Relaxed structures: Ti2IrNiGe2

Films of Ti2IrNiGe2 with (100) faces were cut to different thicknesses. Each has the bulk's composition, and bare surfaces. Indices refer to the conventional cell of the ordered crystal (Pmn21). The in-plane lattice was held at the bulk's, and all atoms relaxed.

The (100) surface of Ti2IrNiGe2 (Pmn21), 3.9 Å film, relaxed in PBE:
12
Lattice="6.3144 0 0 0 7.3281 0 0 0 14.9266" pbc="T T F"
Ge 3.297 6.539 5.952
Ge 0.092 4.475 6.181
Ir 2.63 4.092 6.755
Ni 5.783 6.836 6.752
Ti 1.802 1.387 6.99
Ti 4.86 2.32 6.976
Ti 4.512 5.051 7.937
Ti 1.454 5.984 7.951
Ir 3.684 0.428 8.172
Ni 0.531 3.172 8.174
Ge 6.222 0.811 8.745
Ge 3.018 2.875 8.975

The (100) surface of Ti2IrNiGe2 (Pmn21), 5.8 Å film, relaxed in PBE:
18
Lattice="6.3144 0 0 0 7.3281 0 0 0 16.8532" pbc="T T F"
Ge 3.725 7.146 5.914
Ge 0.523 4.078 6.314
Ir 3.125 4.678 6.515
Ni 5.964 6.382 6.533
Ti 1.353 1.094 6.749
Ti 4.527 2.505 6.746
Ir 3.092 0.478 8.427
Ge 5.642 0.505 8.427
Ni 0.062 2.884 8.427
Ge 2.498 3.053 8.427
Ti 4.646 5.146 8.427
Ti 1.519 5.786 8.427
Ti 1.353 1.094 10.104
Ti 4.527 2.505 10.108
Ir 3.125 4.678 10.338
Ni 5.964 6.382 10.32
Ge 0.523 4.078 10.539
Ge 3.725 7.146 10.939

The (100) surface of Ti2IrNiGe2 (Pmn21), 7.7 Å film, relaxed in PBE:
24
Lattice="6.3144 0 0 0 7.3281 0 0 0 18.7798" pbc="T T F"
Ge 3.331 6.405 5.982
Ge 0.06 4.56 6.247
Ti 1.893 1.32 6.74
Ir 2.499 4.145 6.673
Ni 5.725 6.786 6.803
Ti 4.932 2.441 6.869
Ir 3.724 0.492 8.123
Ti 4.543 5.018 8.17
Ti 1.451 5.866 8.318
Ni 0.559 3.216 8.374
Ge 0.014 0.885 8.539
Ge 3 2.833 8.646
Ge 3.314 6.497 10.134
Ge 6.3 4.549 10.24
Ni 5.756 6.88 10.406
Ti 4.864 2.202 10.462
Ti 1.772 1.354 10.61
Ir 2.59 4.156 10.657
Ti 1.382 6.106 11.911
Ni 0.589 3.122 11.977
Ti 4.421 4.984 12.04
Ir 3.816 0.481 12.107
Ge 6.254 0.896 12.533
Ge 2.983 2.741 12.798
